Relaxed structures: SeI2

In SeI2, every Se atom was replaced by S or Te. Each began in the structure of SeI2, and the atoms and the lattice relaxed within its symmetry.

SeI2 (P42/mnm), unstable to distortion according to a learned potential, relaxed in LDA (SIESTA):
{"group": "P4_2/mnm", "cell": {"a": 7.553, "c": 3.796}, "sites": [["I", "4f", 0.1979, 0.8021, 0.5], ["Se", "2a", 0, 0, 0]]}

SI2 (P42/mnm), unstable to distortion according to a learned potential, relaxed in LDA (SIESTA):
{"group": "P4_2/mnm", "cell": {"a": 7.267, "c": 3.684}, "sites": [["I", "4f", 0.194, 0.806, 0.5], ["S", "2a", 0, 0, 0]]}

TeI2 (P42/mnm), unstable to distortion according to a learned potential, relaxed in LDA (SIESTA):
{"group": "P4_2/mnm", "cell": {"a": 7.999, "c": 3.956}, "sites": [["I", "4f", 0.2005, 0.7995, 0.5], ["Te", "2a", 0, 0, 0]]}

TeI2 (P42/mnm), held on the lattice of SeI2, relaxed in r2SCAN+D3(BJ) (VASP):
{"group": "P4_2/mnm", "cell": {"a": 8.046, "c": 3.889}, "sites": [["I", "4f", 0.1964, 0.8036, 0.5], ["Te", "2a", 0, 0, 0]]}

TeI2 (P42/mnm), held on the lattice of SeI2, relaxed in rev-vdW-DF2 (VASP):
{"group": "P4_2/mnm", "cell": {"a": 7.919, "c": 3.897}, "sites": [["I", "4f", 0.2035, 0.7965, 0.5], ["Te", "2a", 0, 0, 0]]}

TeI2 (P42/mnm), held on the lattice of SeI2, relaxed in LDA (SIESTA):
{"group": "P4_2/mnm", "cell": {"a": 7.552, "c": 3.796}, "sites": [["I", "4f", 0.2307, 0.7693, 0.5], ["Te", "2a", 0, 0, 0]]}
